Orthorhombic Mg6Pd8ZnCd from first principles

Mg6Pd8ZnCd was built from Mg3Pt4Zn (I4/mmm) by replacing 50% of the Zn by Cd in an ordered pattern, then replacing Pt by Pd.

We optimised the atoms and lattice with plane-wave r2SCAN in VASP, keeping the symmetry.

Computing times, on virtual CPUs of a shared Intel Xeon server
Method | k-points | One run
r2SCAN (VASP) | 6×6×6 | not given
r2SCAN (GPAW) | 6×6×6 | 22 min on 8 CPUs
One run is the wall time to compute the 16-atom cell from scratch, at fixed geometry with those k-points, plus any analysis of its bands, orbitals and charges, which differs between methods.

The density of states is a broadened average over interpolated bands, and can be 20% or more from the value at the Fermi level itself.

The crystal is orthorhombic (Cmmm). Its primitive cell in POSCAR format:
Mg6Pd8ZnCd
1.0
4.2691 4.2691 0
4.2623 -4.2623 0
-2.1345 -2.1345 -6.8538
Mg Cd Zn Pd
6 1 1 8
Direct
0 0 0
0.5 0.5 0
0.2465 0.5 0.493
0.7532 0 0.5065
0.2468 0 0.4935
0.7535 0.5 0.507
0 0.5 0
0.5 0 0
0.133 0.7555 0.7492
0.6162 0.2445 0.7492
0.3838 0.7555 0.2508
0.867 0.2445 0.2508
0.6162 0.7555 0.7492
0.133 0.2445 0.7492
0.867 0.7555 0.2508
0.3838 0.2445 0.2508

Formation energy (eV/atom): r2SCAN gives −0.679
Volume per atom (Å³): r2SCAN gives 15.59
Density of states within 0.4 eV of E_F (states/eV per atom): r2SCAN gives 0.28

It has no band gap in r2SCAN. The machine-learned potential MACE-MPA-0 has no result, as it relaxes the crystal to another structure.